Hexagonal Nd4Fe16B3C from first principles

The starting structure is that of Y4Co16B3C (P-6m2), with Y replaced by Nd, and Co replaced by Fe.

Method
VASP relaxed the atoms and the lattice in PBE, with PBE PAW potentials (B, C, Fe_pv, Nd_3), a 520 eV cutoff, Gaussian smearing of 0.1 eV and 6×6×2 k-points along the computed cell's own vectors. The spins are collinear and spin–orbit coupling is left out, so no moment has an orbital part. An atom's moment is the part within a sphere round it, so the atoms' moments needn't add up to the cell's. In a test, such moments on V to Ni lay typically 0.2 to 0.4 μB from measured ordered moments.

Computing times, on virtual CPUs of a shared Intel Xeon server
Method | k-points | Work | Runs | Total CPU time
PBE (VASP) | 6×6×2 | 1 cell of 24 atoms, relaxed | 3 | 2.8 h
A total includes any relaxation, mostly from another method's geometry, and further runs for band edges, spin states, other properties or references, whose cells and meshes can differ.

The 4f electrons of Nd are frozen in the core, as in Nd³⁺, so no computed moment includes theirs. By Hund's rules the free ion has 3.27 μB, from spin and orbit together, and a crystal's field can lower that. The PBE formation energy is against the pure elements, each relaxed by the same method, and has no fitted corrections. In a test on known compounds, such values lay typically 0.05 eV per atom from measured enthalpies, and over 0.18 in one case of ten. It doesn't show whether the crystal is stable against other compounds.

Structure
The crystal is hexagonal (P-6m2). Its 24-atom cell in JSON:
{"lattice_angstrom": [[5.1465, 0.0, 0.0], [-2.5732, 4.457, 0.0], [0.0, 0.0, 13.9677]], "species": ["B", "B", "B", "C", "Fe", "Fe", "Fe", "Fe", "Fe", "Fe", "Fe", "Fe", "Fe", "Fe", "Fe", "Fe", "Fe", "Fe", "Fe", "Fe", "Nd", "Nd", "Nd", "Nd"], "fractional": [[0.6667, 0.3333, 0.0], [0.0, 0.0, 0.5], [0.0, 0.0, 0.0], [0.6667, 0.3333, 0.5], [0.338, 0.169, 0.6017], [0.3331, 0.1666, 0.1073], [0.831, 0.169, 0.6017], [0.8334, 0.1666, 0.1073], [0.831, 0.662, 0.6017], [0.8334, 0.6669, 0.1073], [0.338, 0.169, 0.3983], [0.3331, 0.1666, 0.8927], [0.831, 0.169, 0.3983], [0.8334, 0.1666, 0.8927], [0.831, 0.662, 0.3983], [0.8334, 0.6669, 0.8927], [0.6667, 0.3333, 0.7482], [0.6667, 0.3333, 0.2518], [0.0, 0.0, 0.7465], [0.0, 0.0, 0.2535], [0.3333, 0.6667, 0.7484], [0.3333, 0.6667, 0.2516], [0.3333, 0.6667, 0.5], [0.3333, 0.6667, 0.0]]}

Spin moments in μB, without the 4f electrons of Nd, in the same order of atoms:
PBE: −0.14 −0.12 −0.14 −0.09 1.81 1.94 1.81 1.94 1.81 1.94 1.81 1.94 1.81 1.94 1.81 1.94 2.55 2.55 2.55 2.55 −0.23 −0.23 −0.24 −0.24

Results
Property | Method and value
Net spin moment of the 24-atom cell, without the 4f electrons of Nd | PBE gives 29.98 μB
Formation energy | PBE gives −0.113 eV/atom
Volume | PBE gives 13.35 Å³ per atom

In PBE the state given has parallel spins, and no gap or one of under 0.1 eV. Its spins started with sizes of 3 μB on Fe. The crystal was relaxed from a start with parallel spins. No other order was tried, so the true one is left open. The relaxation kept the symmetry of the atoms and their starting spins. Any distortions of under 0.02 Å were then averaged out.